HfCSi4N8 (Pm)

HfCSi4N8 was derived from GeSi2N4 (Pm; itself made from Si3N4 by substitution) by replacing 50% of the Ge by Hf in an ordered pattern, then replacing Ge by C.

The DFT code relaxed the cell in PBEsol, with the DFT code's soft PAW datasets, plane waves to 420 eV, Gaussian smearing of 0.02 eV. That geometry also served for the hybrid HSE06.

Computing times, on virtual CPUs of a shared Intel Xeon (Granite Rapids) server
Method | k-points | One run
PBEsol | 4×8×4 | 2 min on 1 CPU
r2SCAN+rVV10 | 4×8×4 | 77 s on 1 CPU
HSE06 | 2×4×2 | 1.9 min on 1 CPU
One run is the wall time to compute the 14-atom cell from scratch, at fixed geometry with those k-points, plus any analysis of its bands, orbitals and charges, which differs between methods.

A machine-learned potential finds that this structure, once disturbed, distorts and gains at least 101 meV per atom. The HSE06 k-mesh misses a band edge, which was reached by a step of 0.12 eV along the PBEsol bands. The formation energy's elemental references include diamond-cubic C.

data_HfCSi4N8
_symmetry_space_group_name_H-M 'Pm'
_symmetry_Int_Tables_number 6
_cell_length_a 7.551
_cell_length_b 2.926
_cell_length_c 7.707
_cell_angle_alpha 90
_cell_angle_beta 118.13
_cell_angle_gamma 90
loop_
_atom_site_label
_atom_site_fract_x
_atom_site_fract_y
_atom_site_fract_z
N1 0.3266 0 0.6544
N2 0.6595 0.5 0.2845
N3 0.7287 0 0.0551
N4 0.6584 0.5 0.7281
N5 0.0012 0.5 0.3267
N6 0.9966 0 0.6948
N7 0.3095 0.5 0.9633
N8 0.3266 0 0.2905
Si1 0.5941 0 0.7964
Si2 0.246 0 0.8278
Si3 0.1603 0 0.4003
Si4 0.4023 0.5 0.2123
Hf1 0.816 0.5 0.5814
C1 0.7742 0.5 0.1843

Method | Band gap (eV) | Formation energy (eV/atom) | Volume per atom (Å³) | Harmonic-mean electron mass (m_e)
PBEsol | 1.68 | −0.724 | 10.73 | 0.695
HSE06 | 3.09 | n/a | n/a | n/a

In PBEsol the gap is indirect; the valence edge is mainly N p.

At 0 K, the machine-learned potential PET-OMAD-S finds it unstable, with imaginary vibration at the zone centre (down to 339i cm⁻¹).